Relaxed structures: In2GaAl2BAs6

The Al and Ga atoms of In2GaAl2BAs6 were arranged in different patterns on the sites that they share. All patterns used one cell of 24 atoms with 6 of these sites, and the atoms and the lattice relaxed.

In2GaAl2BAs6 (P1), Cm order with 30% unlike pairs, relaxed in r2SCAN (VASP):
24
Lattice="0.0013 -7.9941 0.0014 2.3948 3.9978 -6.5809 8.0671 -2.0009 6.4683" pbc="T T T"
In 2.384 -3.997 -6.516
In 2.384 0 -6.517
Al 4.696 -3.996 -3.237
Al 4.696 0.001 -3.237
As 3.461 -1.997 -2.562
As 3.46 2 -2.563
As 6.906 -3.997 -2.204
As 6.905 0 -2.205
Al 3.582 -5.996 -0.095
B 6.991 -4 -0.099
Al 3.581 -1.999 -0.096
B 6.99 -0.003 -0.1
As 5.985 -5.995 0.53
As 5.984 -1.998 0.53
As 8.95 -3.999 0.674
As 8.949 -0.002 0.673
As 2.519 -7.994 0.891
As 2.518 -3.997 0.89
Ga 9.219 -4.001 3.097
Ga 9.218 -0.004 3.096
In 5.728 -5.996 3.191
In 5.727 -1.999 3.191
As 8.192 -6 3.964
As 8.192 -2.002 3.963

In2GaAl2BAs6 (P1), Cm order with 30% unlike pairs, relaxed in PBEsol (VASP):
24
Lattice="0.0013 -7.974 0.002 2.3848 3.9882 -6.5668 8.0536 -1.9964 6.4615" pbc="T T T"
In 2.385 -3.99 -6.494
In 2.385 -0.003 -6.495
Al 4.683 -3.985 -3.22
Al 4.682 0.002 -3.221
As 3.435 -1.991 -2.562
As 3.435 1.996 -2.563
As 6.89 -3.987 -2.183
As 6.889 0 -2.184
Al 3.584 -5.981 -0.099
B 6.978 -3.991 -0.085
Al 3.583 -1.994 -0.1
B 6.977 -0.004 -0.086
As 5.993 -5.981 0.525
As 5.993 -1.994 0.524
As 8.932 -3.992 0.674
As 8.931 -0.005 0.673
As 2.522 -7.974 0.895
As 2.521 -3.987 0.894
Ga 9.187 -3.988 3.092
Ga 9.186 -0.001 3.091
In 5.705 -5.982 3.183
In 5.705 -1.995 3.182
As 8.164 -5.981 3.966
As 8.163 -1.994 3.965

In2GaAl2BAs6 (P1), P1 order with 60% unlike pairs, relaxed in PBEsol (VASP):
24
Lattice="0.0016 -7.9757 0.0017 2.3761 3.9888 -6.5647 8.062 -1.9969 6.4732" pbc="T T T"
In 2.365 -3.981 -6.479
In 2.369 -0.015 -6.484
Al 4.688 -3.994 -3.225
Al 4.688 0.01 -3.224
As 3.45 -1.992 -2.572
As 3.431 1.996 -2.564
As 6.888 -3.989 -2.18
As 6.89 -0.001 -2.177
Al 3.581 -5.982 -0.102
B 6.967 -3.992 -0.084
Ga 3.593 -1.992 -0.106
B 6.97 -0.004 -0.079
As 5.988 -5.982 0.53
As 5.988 -1.992 0.543
As 8.908 -3.991 0.707
As 8.925 -0.009 0.682
As 2.518 -7.978 0.886
As 2.52 -3.985 0.885
Al 9.198 -3.99 3.125
Ga 9.189 -0.001 3.101
In 5.716 -5.984 3.19
In 5.722 -1.996 3.201
As 8.172 -5.987 3.987
As 8.178 -1.991 3.991

In2GaAl2BAs6 (P1), P1 order with 55% unlike pairs, relaxed in r2SCAN (VASP):
24
Lattice="0.0012 -7.9959 0.0011 2.3903 3.9985 -6.5766 8.0735 -2.0011 6.4721" pbc="T T T"
In 2.373 -3.99 -6.512
In 2.373 -0.011 -6.514
Al 4.698 -3.996 -3.234
Ga 4.702 0 -3.214
As 3.457 -2.003 -2.553
As 3.459 2.004 -2.552
As 6.905 -3.998 -2.205
As 6.924 0 -2.207
Al 3.577 -5.995 -0.084
B 6.987 -4.001 -0.102
Al 3.578 -2.001 -0.085
B 6.986 -0.002 -0.101
As 5.983 -5.998 0.529
As 5.982 -1.997 0.53
As 8.937 -4.001 0.693
As 8.949 -0.004 0.668
As 2.513 -7.996 0.892
As 2.505 -3.998 0.899
Al 9.227 -3.996 3.11
Ga 9.229 -0.005 3.093
In 5.743 -6.003 3.191
In 5.738 -1.993 3.19
As 8.211 -6 3.967
As 8.203 -1.999 3.967

In2GaAl2BAs6 (P1), P1 order with 55% unlike pairs, relaxed in PBEsol (VASP):
24
Lattice="0.0013 -7.977 0.0019 2.3796 3.9897 -6.5629 8.0618 -1.9971 6.4671" pbc="T T T"
In 2.371 -3.98 -6.486
In 2.37 -0.015 -6.489
Al 4.684 -3.986 -3.219
Ga 4.694 0.005 -3.196
As 3.442 -1.991 -2.551
As 3.436 1.998 -2.553
As 6.89 -3.988 -2.187
As 6.91 0 -2.191
Al 3.576 -5.979 -0.086
B 6.972 -3.993 -0.091
Al 3.577 -1.998 -0.087
B 6.972 -0.003 -0.091
As 5.99 -5.984 0.522
As 5.99 -1.993 0.523
As 8.913 -3.994 0.696
As 8.929 -0.006 0.667
As 2.514 -7.977 0.895
As 2.504 -3.988 0.909
Al 9.2 -3.986 3.112
Ga 9.201 -0.007 3.087
In 5.727 -5.991 3.182
In 5.72 -1.988 3.18
As 8.187 -5.991 3.975
As 8.176 -1.989 3.976

In2GaAl2BAs6 (P1), Cm order with 50% unlike pairs, relaxed in r2SCAN (VASP):
24
Lattice="0.001 -7.9965 0.0008 2.3801 3.9986 -6.5753 8.0787 -2.0008 6.4854" pbc="T T T"
In 2.358 -4 -6.499
In 2.357 -0.002 -6.5
Al 4.701 -3.997 -3.236
Al 4.7 0.001 -3.236
As 3.462 -1.998 -2.577
As 3.461 2 -2.577
As 6.901 -3.998 -2.192
As 6.901 0 -2.193
Ga 3.59 -5.999 -0.103
B 6.977 -4 -0.091
Ga 3.589 -2 -0.103
B 6.977 -0.002 -0.091
As 5.981 -5.997 0.551
As 5.98 -1.999 0.55
As 8.927 -4.001 0.71
As 8.926 -0.003 0.709
As 2.512 -7.997 0.881
As 2.511 -3.999 0.881
Al 9.223 -3.999 3.13
Al 9.222 -0.001 3.13
In 5.744 -5.998 3.212
In 5.744 -1.999 3.212
As 8.211 -5.998 3.993
As 8.21 -2 3.992

In2GaAl2BAs6 (P1), Cm order with 50% unlike pairs, relaxed in PBEsol (VASP):
24
Lattice="0.0022 -7.9761 0.0012 2.3665 3.9884 -6.5628 8.0706 -1.9973 6.4857" pbc="T T T"
In 2.351 -3.993 -6.468
In 2.35 -0.005 -6.468
Al 4.693 -3.987 -3.228
Al 4.692 0.001 -3.228
As 3.446 -1.993 -2.573
As 3.445 1.995 -2.574
As 6.889 -3.99 -2.174
As 6.888 -0.002 -2.174
Ga 3.592 -5.981 -0.107
B 6.96 -3.992 -0.078
Ga 3.591 -1.993 -0.108
B 6.959 -0.004 -0.079
As 5.985 -5.98 0.547
As 5.984 -1.992 0.546
As 8.901 -3.995 0.718
As 8.9 -0.007 0.717
As 2.518 -7.975 0.877
As 2.517 -3.987 0.877
Al 9.199 -3.991 3.137
Al 9.198 -0.003 3.136
In 5.733 -5.984 3.206
In 5.732 -1.996 3.205
As 8.186 -5.985 4.014
As 8.185 -1.996 4.013
